Relaxed structures: TeSeO4

The Se and Te atoms of TeSeO4 were arranged in different patterns on the sites that they share. All patterns used one cell of 24 atoms with 8 of these sites, and the atoms and the lattice relaxed.

TeSeO4 (Pmmn), relaxed in rev-vdW-DF2 (VASP):
{"group": "Pmmn", "origin": 2, "cell": {"a": 6.781, "b": 6.879, "c": 3.977}, "sites": [["O", "4e", 0.25, 0.5642, 0.8365], ["O", "4f", 0.053, 0.25, 0.4505], ["Se", "2b", 0.25, 0.75, 0.5411], ["Te", "2a", 0.25, 0.25, 0.7931]]}

TeSeO4 (Pmm2), relaxed in rev-vdW-DF2 (VASP):
{"group": "Pmm2", "cell": {"a": 6.833, "b": 6.856, "c": 3.997}, "sites": [["O", "2e", 0.3092, 0, 0.8296], ["O", "2f", 0.1919, 0.5, 0.1747], ["O", "2g", 0, 0.1839, 0.4566], ["O", "2h", 0.5, 0.3031, 0.5387], ["Se", "1a", 0, 0, 0.7485], ["Se", "1c", 0.5, 0, 0.5387], ["Te", "1b", 0, 0.5, 0.5161], ["Te", "1d", 0.5, 0.5, 0.1973]]}
